Crystal record: Cr8CN3 (C222)

Cr8CN3 was built from Ti8CN3 (C222; itself made from Ti2N by substitution) by replacing Ti by Cr.

Structure relaxed by PBEsol in the program Quantum ESPRESSO. Relaxed separately: the machine-learned potential MACE-MPA-0.

Computing times, on virtual CPUs of a shared server
Method | k-points | One run
PBEsol (Quantum ESPRESSO) | 7×7×5 | 70 s on 8 CPUs
SCAN (VASP) | 7×7×5 | not given
MACE-MPA-0 | n/a | under 1 s on 1 CPU
One run is the wall time to compute the 12-atom cell from scratch, at fixed geometry with those k-points, plus any analysis of its bands, orbitals and charges, which differs between methods.

The properties listed below are for a state with no moment on Cr. The formation energy's elemental references include diamond-cubic C. The density of states is a broadened average over interpolated bands, and can be 20% or more from the value at the Fermi level itself. A review of the runs doubts the density of states, as the average over energy may be far from the value at the Fermi level itself, and can even change the other way.

The crystal is orthorhombic, C222 (No. 21), with a = 5.491 Å, b = 7.459 Å, c = 5.494 Å. Its sites are C 2c (0, 1/2, 1/2); N 2a (0, 0, 0), 4k (1/4, 1/4, 0.750); Cr 4g (0, 0.258, 0), 8l (0.255, 0.003, 0.243), 4h (0, 0.250, 1/2).

Property | Method and value
Formation energy (eV/atom) | PBEsol gives −0.370, MACE-MPA-0 gives −0.263
Volume per atom (Å³) | PBEsol gives 9.37, MACE-MPA-0 gives 9.58
Bulk modulus (GPa) | MACE-MPA-0 gives 217
Density of states within 0.4 eV of E_F (states/eV per atom) | PBEsol gives 0.88

It has no band gap in PBEsol, and the states at the Fermi level are mainly Cr d.

At 0 K, MACE-MPA-0 finds no imaginary vibration at the zone centre.